Relaxed structures: LiNbO3

Films of LiNbO3 with (0001) faces were cut to different thicknesses. Each has the bulk's composition, and bare surfaces. The in-plane lattice was held at the bulk's, and all atoms relaxed.

The (0001) surface of LiNbO3 (R-3), 4.7 Å film, relaxed in PBEsol (Quantum ESPRESSO):
10
Lattice="5.1936 0 0 -2.5968 4.4978 0 0 0 17.0557" pbc="T T F"
Li 0 2.999 6.976
O 1.691 0.135 7.451
O 4.231 1.397 7.451
O 1.868 2.966 7.451
Nb 0 0 8.286
Nb 2.597 1.499 8.769
O 3.559 0.102 9.604
O 0.906 1.364 9.604
O 3.325 3.031 9.604
Li 0 2.999 10.079

The (0001) surface of LiNbO3 (R-3), 9.4 Å film, relaxed in PBEsol (Quantum ESPRESSO):
20
Lattice="5.1936 0 0 -2.5968 4.4978 0 0 0 21.7746" pbc="T T F"
Li 0 2.999 7.036
O 1.705 0.149 7.442
O 4.212 1.402 7.442
O 1.873 2.947 7.442
Nb 0 0 8.223
Nb 2.597 1.499 8.798
O 3.61 0.129 9.621
O 0.904 1.307 9.621
O 3.277 3.062 9.621
Li 0 2.999 10.561
Li 0 0 11.213
O -0.904 1.692 12.153
O 1.583 2.869 12.153
O -0.68 4.434 12.153
Nb 2.597 1.499 12.977
Nb 0 2.999 13.552
O 3.321 0.052 14.333
O 0.981 1.596 14.333
O 3.488 2.85 14.333
Li 0 0 14.739

The (0001) surface of LiNbO3 (R-3), 14.2 Å film, relaxed in PBEsol (Quantum ESPRESSO):
30
Lattice="5.1936 0 0 -2.5968 4.4978 0 0 0 26.4935" pbc="T T F"
Li 0 2.999 7.03
O 1.704 0.148 7.436
O 4.213 1.402 7.436
O 1.873 2.948 7.436
Nb 0 0 8.222
Nb 2.597 1.499 8.788
O 3.61 0.132 9.617
O 0.906 1.306 9.617
O 3.275 3.061 9.617
Li 0 2.999 10.566
Li 0 0 11.224
O -0.893 1.703 12.144
O 1.569 2.873 12.144
O -0.676 4.42 12.144
Nb 2.597 1.499 12.926
Nb 0 2.999 13.567
O 3.273 0.078 14.35
O 1.028 1.625 14.35
O 3.49 2.795 14.35
Li 0 0 15.269
Li 2.597 1.499 15.927
O -0.678 1.437 16.876
O 1.691 3.192 16.876
O -1.013 4.366 16.876
Nb 0 2.999 17.705
Nb 0 0 18.272
O 0.724 1.55 19.057
O -1.617 3.096 19.057
O 0.893 4.35 19.057
Li 2.597 1.499 19.464

The (0001) surface of LiNbO3 (R-3), 18.9 Å film, relaxed in PBEsol (Quantum ESPRESSO):
40
Lattice="5.1936 0 0 -2.5968 4.4978 0 0 0 31.2124" pbc="T T F"
Li 0 2.999 7.024
O 1.704 0.148 7.431
O 4.213 1.402 7.431
O 1.873 2.948 7.431
Nb 0 0 8.217
Nb 2.597 1.499 8.784
O 3.61 0.131 9.612
O 0.906 1.306 9.612
O 3.275 3.061 9.612
Li 0 2.999 10.558
Li 0 0 11.22
O -0.894 1.702 12.138
O 1.57 2.872 12.138
O -0.676 4.421 12.138
Nb 2.597 1.499 12.925
Nb 0 2.999 13.558
O 3.27 0.077 14.347
O 1.028 1.627 14.347
O 3.492 2.794 14.347
Li 0 0 15.274
Li 2.597 1.499 15.938
O -0.673 1.423 16.866
O 1.702 3.203 16.866
O -1.028 4.37 16.866
Nb 0 2.999 17.654
Nb 0 0 18.288
O 0.676 1.576 19.074
O -1.57 3.125 19.074
O 0.894 4.295 19.074
Li 2.597 1.499 19.993
Li 0 2.999 20.654
O 1.691 0.194 21.6
O 4.18 1.368 21.6
O 1.919 2.936 21.6
Nb 0 0 22.429
Nb 2.597 1.499 22.996
O 3.577 0.097 23.781
O 0.893 1.351 23.781
O 3.321 3.049 23.781
Li 0 2.999 24.188
